Relaxed structures: LiAlAs2O7

One point defect at a time was put into LiAlAs2O7: O vacancy (next to 1 Al, 1 As and 1 Li); Li-on-As antisite. The perfect cell has 33 atoms. Its lattice was held, and the atoms relaxed.

LiAlAs2O7 (C2), relaxed in PBE (VASP):
{"group": "C2", "cell": {"a": 6.68, "b": 8.133, "c": 4.708, "beta": 104.35}, "sites": [["Al", "2a", 0, 0.6219, 0], ["As", "4c", 0.2152, 0.9638, 0.4051], ["Li", "2a", 0, 0.2464, 0], ["O", "2b", 0, 0.0586, 0.5], ["O", "4c", 0.1032, 0.4439, 0.2688], ["O", "4c", 0.1506, 0.7753, 0.2638], ["O", "4c", 0.2466, 0.6061, 0.8441]]}

A neutral O vacancy (next to 1 Al, 1 As and 1 Li) in LiAlAs2O7 (C2), 33-atom cell, relaxed in PBE (VASP):
32
Lattice="-5.5223 0 -4.5505 -4.4983 -4.0664 4.5696 -4.4983 4.0664 4.5696" pbc="T T T"
As -4.374 -0.309 -2.628
O -6.112 0.462 -2.518
As -7.564 -0.294 -1.925
O -7.248 -1.83 -1.301
O -8.195 0.778 -0.76
Al -9.986 0.999 -0.003
Al -3.331 1.142 0.128
Li -7.061 2.011 0.216
Li -10.174 -2.207 0.362
O -5.145 0.86 0.607
O -8.473 -3.156 0.699
O -9.181 2.308 1.002
O -5.808 -1.814 1.13
O -3.054 -0.43 1.21
O -9.698 -0.446 1.281
As -5.66 -0.27 1.821
O -7.261 0.465 2.09
As -8.765 -0.278 2.711
O -5.153 2.177 3.251
O -8.409 -1.801 3.361
O -11.54 -0.452 3.404
O -4.962 -0.457 3.363
O -6.165 -3.315 3.81
O -9.3 0.878 3.841
Al -11.231 1.03 4.587
Li -8.207 1.825 5.167
O -6.335 0.926 5.294
O -7.031 -1.769 5.804
O -10.797 -0.445 5.805
As -6.792 -0.231 6.462
O -8.411 0.489 6.835
As -9.943 -0.33 7.275
